Relaxed structures: Ga2SeS

In a sheet of Ga2SeS, a fraction x of the S atoms was replaced by Te. Every composition used one cell of 12 atoms with 3 of these sites, and the atoms and the in-plane lattice relaxed.

A sheet of Ga6Se3TeS2, relaxed in PBEsol (GPAW) (doubtful):
12
Lattice="0 6.4816 0 -5.6132 -3.2408 0 0 0 17.8142" pbc="T T F"
Te 0 0 6.261
S -3.742 0 6.582
S -1.871 3.241 6.582
Ga -1.959 -1.131 7.635
Ga -3.654 2.11 7.635
Ga 0 2.262 7.635
Ga -1.895 -1.094 10.077
Ga -3.718 2.147 10.077
Ga 0 2.188 10.077
Se 0 0 11.217
Se -3.742 0 11.29
Se -1.871 3.241 11.29

A sheet of Ga6Se3Te2S, relaxed in PBEsol (GPAW):
12
Lattice="0 6.6203 0 -5.7334 -3.3102 0 0 0 17.9017" pbc="T T F"
Te -3.822 0 6.361
Te 0 0 6.361
S -1.911 3.31 6.652
Ga -3.721 2.265 7.712
Ga -0.101 2.265 7.712
Ga -1.911 5.4 7.712
Ga -3.797 2.221 10.151
Ga -0.025 2.221 10.151
Ga -1.911 5.488 10.151
Se -3.822 0 11.276
Se 0 0 11.276
Se -1.911 3.31 11.355
